Relaxed structures: Dy2CuO4

In Dy2CuO4, every Dy atom was replaced by In, La or Nd. Each began in the structure of Dy2CuO4, and the atoms and the lattice relaxed within its symmetry.

In2CuO4 (I4/mmm), unstable to distortion according to a learned potential, relaxed in PBEsol (VASP):
{"group": "I4/mmm", "cell": {"a": 3.793, "c": 11.161}, "sites": [["Cu", "2a", 0, 0, 0], ["In", "4e", 0, 0, 0.347], ["O", "4c", 0, 0.5, 0], ["O", "4d", 0, 0.5, 0.25]]}

La2CuO4 (I4/mmm), relaxed in PBEsol (VASP):
{"group": "I4/mmm", "cell": {"a": 3.962, "c": 12.494}, "sites": [["Cu", "2a", 0, 0, 0], ["La", "4e", 0, 0, 0.3517], ["O", "4c", 0, 0.5, 0], ["O", "4d", 0, 0.5, 0.25]]}

Nd2CuO4 (I4/mmm), spin-polarized, relaxed in PBEsol (VASP):
{"group": "I4/mmm", "cell": {"a": 3.895, "c": 11.748}, "sites": [["Cu", "2a", 0, 0, 0], ["Nd", "4e", 0, 0, 0.3539], ["O", "4c", 0, 0.5, 0], ["O", "4d", 0, 0.5, 0.25]]}

Nd2CuO4 (I4/mmm), held on the lattice of Dy2CuO4, spin-polarized, relaxed in PBEsol (VASP):
{"group": "I4/mmm", "cell": {"a": 3.832, "c": 11.426}, "sites": [["Cu", "2a", 0, 0, 0], ["Nd", "4e", 0, 0, 0.3552], ["O", "4c", 0, 0.5, 0], ["O", "4d", 0, 0.5, 0.25]]}
